Crystal record: Sm2NiC4 (Ibam)

The starting structure is that of Lu2FeC4 (Ibam), with Lu replaced by Sm, and Fe replaced by Ni.

Method
VASP relaxed the atoms and the lattice in PBE, with PBE PAW potentials (C, Ni_pv, Sm_3), a 520 eV cutoff, Gaussian smearing of 0.1 eV and 6×6×6 k-points along the computed cell's own vectors. The spins are collinear and spin–orbit coupling is left out, so no moment has an orbital part. An atom's moment is the part within a sphere round it, so the atoms' moments needn't add up to the cell's.

Computing times, on virtual CPUs of a shared Intel Xeon server
Method | k-points | Work | Runs | Total CPU time
PBE (VASP) | 6×6×6 | 1 cell of 14 atoms, relaxed | 6 | 3 h
A total includes any relaxation, mostly from another method's geometry, and further runs for band edges, spin states, other properties or references, whose cells and meshes can differ.

The 4f electrons of Sm are frozen in the core, as in Sm³⁺, so no computed moment includes theirs. By Hund's rules the free ion has 0.71 μB, from spin and orbit together, and a crystal's field can lower that. The PBE formation energy is against the pure elements, each relaxed by the same method, and has no fitted corrections. In a test on known compounds, such values lay typically 0.05 eV per atom from measured enthalpies, and over 0.18 in one case of ten. It doesn't show whether the crystal is stable against other compounds.

Results
Property | Method and value
Net spin moment of the 14-atom cell, without the 4f electrons of Sm | PBE gives 0.00 μB
Formation energy | PBE gives −0.200 eV/atom
Volume | PBE gives 13.91 Å³ per atom

In PBE the state given has no atom with a moment of 0.1 μB or more, and no gap or one of under 0.1 eV. Its spins started with sizes of 1.5 μB on Ni. The crystal was first relaxed from a start with parallel spins, and two other patterns of signs were then tried at that geometry. Both ended with much the same moments as the first. An order that wasn't tried may lie lower. The relaxation kept the symmetry of the atoms and their starting spins. Any distortions of under 0.02 Å were then averaged out.

Structure
The crystal is orthorhombic (Ibam). Its 14-atom cell in POSCAR format:
Sm2NiC4
1.0
-3.7361 5.0213 2.5951
3.7361 -5.0213 2.5951
3.7361 5.0213 -2.5951
C Ni Sm
8 2 4
Direct
0.6243 0.1592 0.7836
0.3757 0.8408 0.2164
0.1243 0.3408 0.4651
0.8757 0.6592 0.5349
0.583 0.3299 0.9129
0.417 0.6701 0.0871
0.083 0.1701 0.2532
0.917 0.8299 0.7468
0.75 0.75 0
0.25 0.25 0
0.8566 0.3314 0.188
0.1434 0.6686 0.812
0.3566 0.1686 0.5251
0.6434 0.8314 0.4749

Spin moments in μB, without the 4f electrons of Sm, in the same order of atoms:
PBE: 0.00 0.00 0.00 0.00 0.00 0.00 0.00 0.00 0.00 0.00 0.00 0.00 0.00 0.00